Relaxed structures: SbTaCl8

In SbTaCl8, every Sb atom was replaced by As or Bi. Each began in the structure of SbTaCl8, and the atoms and the lattice relaxed within its symmetry.

SbTaCl8 (P2), relaxed in PBE+D3(BJ) (VASP):
{"group": "P2", "cell": {"a": 6.25, "b": 7.45, "c": 6.582, "beta": 109.62}, "sites": [["Cl", "2e", 0.2354, 0.8838, 0.283], ["Cl", "2e", 0.261, 0.3664, 0.21], ["Cl", "2e", 0.266, 0.1435, 0.77], ["Cl", "2e", 0.2724, 0.5974, 0.7824], ["Sb", "1d", 0.5, 0.6732, 0.5], ["Ta", "1c", 0.5, 0.3449, 0]]}

AsTaCl8 (P2), held on the lattice of SbTaCl8, relaxed in PBE+D3(BJ) (VASP):
{"group": "P2", "cell": {"a": 6.248, "b": 7.45, "c": 6.583, "beta": 109.57}, "sites": [["As", "1d", 0.5, 0.6695, 0.5], ["Cl", "2e", 0.2531, 0.8617, 0.2989], ["Cl", "2e", 0.2576, 0.3748, 0.2053], ["Cl", "2e", 0.2661, 0.1487, 0.7715], ["Cl", "2e", 0.2815, 0.6039, 0.7715], ["Ta", "1c", 0.5, 0.3523, 0]]}
